Crystal record: Ta2RhAl5 (P4/mmm)

This crystal was modelled from W2RhAl5 (P4/mmm; itself made from W2CuAl5 by substitution) by replacing W by Ta.

How was it computed?
We optimised the atoms and lattice with plane-wave PBEsol, keeping the symmetry. For comparison we relaxed it with the machine-learned potential PET-OMat-S.

Computing times, on virtual CPUs of a shared Intel Xeon (Granite Rapids) server
Method | k-points | One run
PBEsol | 9×9×4 | 25 s on 1 CPU
r2SCAN | 9×9×4 | 21 s on 1 CPU
PET-OMat-S | n/a | under 1 s on 1 CPU
One run is the wall time to compute the 8-atom cell from scratch, at fixed geometry with those k-points, plus any analysis of its bands, orbitals and charges, which differs between methods.

The density of states is a broadened average over interpolated bands, and can be 20% or more from the value at the Fermi level itself. The resistivity is only the part that phonons cause in a perfect, ordered crystal, by the Boltzmann equation with harmonic phonons and no thermal expansion. In tests, half of 39 compounds measured 1.2 to 2 times PBEsol's, in part from their defects. A third measured more, carbides often several times as much, and a few somewhat less. Spin-orbit coupling is left out, and can matter with Ta: in tests with Ta, W, Re, Ir and Pt, leaving it out put the resistivity 4 to 36% low. The mean over directions is the inverse of the mean conductivity, and is near a polycrystal's value.

Where are the atoms?
The crystal is tetragonal, P4/mmm (No. 123), with a = 3.843 Å, c = 8.391 Å. Its sites are Al 4i (0, 1/2, 0.256), 1c (1/2, 1/2, 0); Rh 1b (0, 0, 1/2); Ta 1a (0, 0, 0), 1d (1/2, 1/2, 1/2).

What is known of its stability?
At 0 K, PBEsol finds no imaginary vibration in a supercell of 144 atoms, though PET-OMat-S finds a vibration that is very soft or unstable.

What does the calculation predict?
Property | PBEsol | PET-OMat-S
Formation energy (eV/atom) | −0.257 | −0.272
Volume per atom (Å³) | 15.49 | 15.95
Resistivity from phonons at 300 K (mean over directions), in μΩ cm | 69.6 | n/a
Bulk modulus (GPa) | 152 | 141
Density of states at E_F (states/eV per atom) | 0.57 | n/a
Shear modulus (GPa) | 79 | 63

It has no band gap in PBEsol, and the states at the Fermi level are mainly Ta d and Rh d.